Y2Ni4In3 (P-3m1)

This crystal was modelled from Y2Pd4In3 (P-3m1) by replacing Pd by Ni.

How was it computed?
We optimised the atoms and lattice with plane-wave r2SCAN in VASP, keeping the symmetry. We then ran the hybrid HSE06 (VASP) on the result. For comparison we relaxed it with PBEsol (GPAW) and the machine-learned potential SevenNet-l3i5.

Computing times, on virtual CPUs of a shared Intel Xeon server
Method | k-points | One run
r2SCAN (VASP) | 8×8×4 | not given
PBEsol (GPAW) | 8×8×4 | 3 min on 4 CPUs
HLE17 (VASP) | 8×8×4 | not given
r2SCAN+rVV10 (VASP) | 8×8×4 | not given
HSE06 (VASP) | 8×8×4 | not given
HSE12 (VASP) | 8×8×4 | not given
SevenNet-l3i5 | n/a | under 1 s on 1 CPU
One run is the wall time to compute the 9-atom cell from scratch, at fixed geometry with those k-points, plus any analysis of its bands, orbitals and charges, which differs between methods. HSE06 (VASP) takes its exact exchange from every second k-point along each axis. HSE12 (VASP) takes its exact exchange from every second k-point along each axis.

A machine-learned potential finds that this structure, once disturbed, distorts and gains at least 29 meV per atom. The properties listed below are for a state with no moment on Ni. HSE06 tends to make a metal's bands too wide and its moments too large, so a GGA is often nearer to measurement. The density of states is a broadened average over interpolated bands, and can be 20% or more from the value at the Fermi level itself.

Where are the atoms?
The crystal is trigonal (P-3m1). Its primitive cell in POSCAR format:
Y2Ni4In3
1.0
4.5538 0 0
-2.2769 3.9437 0
0 0 8.9089
Y Ni In
2 4 3
Direct
0.3333 0.6667 0.2156
0.6667 0.3333 0.7844
0 0 0.3714
0 0 0.6286
0.3333 0.6667 0.9151
0.6667 0.3333 0.0849
0 0 0
0.3333 0.6667 0.5916
0.6667 0.3333 0.4084

What is known of its stability?
At 0 K, SevenNet-l3i5 finds it unstable, with imaginary vibration at the zone centre (down to 39i cm⁻¹).

What does the calculation predict?
Property | Method and value
Formation energy (eV/atom) | r2SCAN gives −0.348, PBEsol gives −0.359, SevenNet-l3i5 gives −0.333
Volume per atom (Å³) | r2SCAN gives 17.78, PBEsol gives 17.22, SevenNet-l3i5 gives 17.99
Density of states at E_F (states/eV per atom) | r2SCAN gives 0.60, HSE06 gives 0.36, PBEsol gives 0.64

It has no band gap in r2SCAN. It has none in HSE06 or HSE12 either.